Relaxed structures: CoSi

Films of CoSi with (001) faces were cut to different thicknesses. Each has the bulk's composition, and bare surfaces. The in-plane lattice was held at the bulk's, and all atoms relaxed.

The (001) surface of CoSi (P213), 4.4 Å film, relaxed in PBEsol (GPAW):
8
Lattice="4.3987 0 0 0 4.3987 0 0 0 16.1077" pbc="T T F"
Si 2.79 2.9 6.637
Co 0.616 3.721 6.693
Si 0.674 1.514 7.227
Co 2.863 0.662 7.379
Co 3.735 2.862 8.729
Si 1.525 3.714 8.881
Co 1.583 1.522 9.415
Si 3.808 0.701 9.47

The (001) surface of CoSi (P213), 6.6 Å film, relaxed in PBEsol (GPAW):
12
Lattice="4.3987 0 0 0 4.3987 0 0 0 18.3009" pbc="T T F"
Si 2.827 2.925 6.603
Co 0.639 3.732 6.646
Si 0.697 1.525 7.228
Co 2.867 0.689 7.421
Co 3.76 2.826 8.739
Si 1.537 3.718 8.75
Si 3.736 0.681 9.55
Co 1.561 1.572 9.562
Co 0.668 3.709 10.88
Si 2.897 2.874 11.073
Co 2.838 0.667 11.655
Si 0.628 1.473 11.698

The (001) surface of CoSi (P213), 8.8 Å film, relaxed in PBEsol (GPAW):
16
Lattice="4.3987 0 0 0 4.3987 0 0 0 20.4941" pbc="T T F"
Si 2.792 2.913 6.593
Co 0.601 3.717 6.637
Si 0.662 1.51 7.225
Co 2.829 0.673 7.422
Co 3.736 2.83 8.72
Si 1.5 3.708 8.742
Si 3.718 0.683 9.543
Co 1.553 1.561 9.589
Co 0.646 3.76 10.905
Si 2.88 2.883 10.951
Co 2.862 0.631 11.774
Si 0.699 1.509 11.753
Co 3.769 2.873 13.072
Si 1.537 3.709 13.269
Si 3.806 0.713 13.901
Co 1.598 1.517 13.857
